Crystal record: CdNb2O6 (C2/m)

This crystal was derived from CaTa2O6 (C2/m) by replacing Ca by Cd, then replacing Ta by Nb.

Method
VASP relaxed the cell in r2SCAN, with PBE PAW potentials (O, Nb_sv, Cd), a 520 eV cutoff, Gaussian smearing of 0.02 eV. That geometry also served for the hybrid HSE06 (VASP). A copy was also relaxed with PBEsol (VASP) and the machine-learned potential MACE-MPA-0.

Computing times, on virtual CPUs of a shared Intel Xeon server
Method | k-points | One run
r2SCAN (VASP) | 7×7×4 | 3.8 min on 2 CPUs
PBEsol (VASP) | 7×7×4 | 4.7 min on 1 CPU
MS-PBEl (VASP) | 7×7×4 | 4.6 min on 2 CPUs
HSE06 (VASP) | 4×4×2 | 5.9 min on 16 CPUs
HSE06+BSE (VASP) | 7×7×4 | 19 min on 16 CPUs
MACE-MPA-0 | n/a | under 1 s on 1 CPU
One run is the wall time to compute the 9-atom cell from scratch, at fixed geometry with those k-points, plus any analysis of its bands, orbitals and charges, which differs between methods. The time of a method with +BSE in its name includes its semilocal bands and screening, but not the run whose gap it borrows.

Structure
Monoclinic, C2/m (No. 12), with a = 9.996 Å, b = 3.787 Å, c = 7.059 Å, β = 115.4°
O 4i (0.017, 0, 0.693), 4i (0.302, 0, 0.434), 4i (0.661, 0, 0.113)
Cd 2a (0, 0, 0)
Nb 4i (0.180, 0, 0.634)

Nb has 6 O at 1.81 to 2.30 Å; Cd has 6 O at 2.25 to 2.39 Å.

Properties
Band gap (eV): r2SCAN gives 3.81, HSE06 gives 4.89, PBEsol gives 3.30
Formation energy (eV/atom): r2SCAN gives −2.638, PBEsol gives −2.438, MACE-MPA-0 gives −2.435
Volume per atom (Å³): r2SCAN gives 13.40, PBEsol gives 13.26, MACE-MPA-0 gives 14.00
Mean static permittivity: PBEsol gives 17.3
Bulk modulus (GPa): r2SCAN gives 116, PBEsol gives 112, MACE-MPA-0 gives 99
Harmonic-mean electron mass (m_e): PBEsol gives 1.416
Harmonic-mean hole mass (m_e): r2SCAN gives 1.21, PBEsol gives 1.15
Long-wavelength refractive index: PBEsol gives 2.20
Shear modulus (GPa): r2SCAN gives 49, PBEsol gives 47, MACE-MPA-0 gives 41

In r2SCAN the gap is direct; the valence edge is mainly O p; the conduction edge is mainly Nb d. Excitons were added by the Bethe-Salpeter equation (HSE06+BSE, in VASP), on PBEsol bands moved rigidly to the gap of HSE06. In tests, such excitons' binding energies lay up to 35% above those of published calculations. The ions are held still. In a polar crystal their screening weakens the real binding, at times severalfold if it is well under 1 eV. The equation's k-mesh and limited bands can put its refractive index 5% off, or 10% near the absorption edge. HSE06's gap is often 1 to 3 eV too narrow in a wide-gap crystal, and about 1 eV in a thin film, which puts the excitons too low by as much, and an index up to 15% too high. In HSE06+BSE, the lowest direct exciton's binding energy is 0.50 eV and the mean refractive index at 589 nm is 2.24. The binding energy counts from the smallest direct gap, and that exciton is dark or weak.

Stability
At 0 K, PBEsol finds no imaginary vibration at the zone centre.